Computed properties of Hf4ZrW3C8 (Cm)

The starting structure is that of ZrNb3C4 (R-3m), with half of the Zr replaced by Hf and Nb replaced by equal parts of Hf and W in one ordered arrangement.

PBEsol: plane-wave DFT (VASP), gave the structure
SevenNet-0: machine-learned potential, relaxed for itself

Computing times, on virtual CPUs of a shared server
Method | k-points | One run
PBEsol (VASP) | 9×5×9 | 4.3 min on 8 CPUs
r2SCAN (VASP) | 9×5×9 | 5 min on 12 CPUs
SevenNet-0 | n/a | under 1 s on 1 CPU
One run is the wall time to compute the 16-atom cell from scratch, at fixed geometry with those k-points, plus any analysis of its bands, orbitals and charges, which differs between methods.

The density of states is a broadened average over interpolated bands, and can be 20% or more from the value at the Fermi level itself. The formation energy's elemental references include diamond-cubic C. The k-mesh alone can make changes of about 3% in the density of states, so its trend here is hardly resolved.

Monoclinic, Cm (No. 8), with a = 20.831 Å, b = 3.185 Å, c = 5.543 Å, β = 95.4°
C 2a (0.5665, 0, 0.196), 2a (0.1880, 0, 0.062), 2a (0.9378, 0, 0.318), 2a (0.3067, 0, 0.426), 2a (0.0716, 0, 0.692), 2a (0.6827, 0, 0.553), 2a (0.4373, 0, 0.811), 2a (0.8085, 0, 0.942)
Zr 2a (0.0023, 0, 0.004)
Hf 2a (0.3742, 0, 0.126), 2a (0.5043, 0, 0.505), 2a (0.8730, 0, 0.624), 2a (0.2450, 0, 0.744)
W 2a (0.7471, 0, 0.238), 2a (0.1278, 0, 0.353), 2a (0.6272, 0, 0.906)

Formation energy (eV/atom): PBEsol gives −0.617, SevenNet-0 gives −0.623
Volume per atom (Å³): PBEsol gives 11.44, SevenNet-0 gives 11.78
Bulk modulus (GPa): SevenNet-0 gives 270
Density of states within 0.4 eV of E_F (states/eV per atom): PBEsol gives 0.26

It has no band gap in PBEsol.

At 0 K, SevenNet-0 finds a vibration that is very soft or unstable.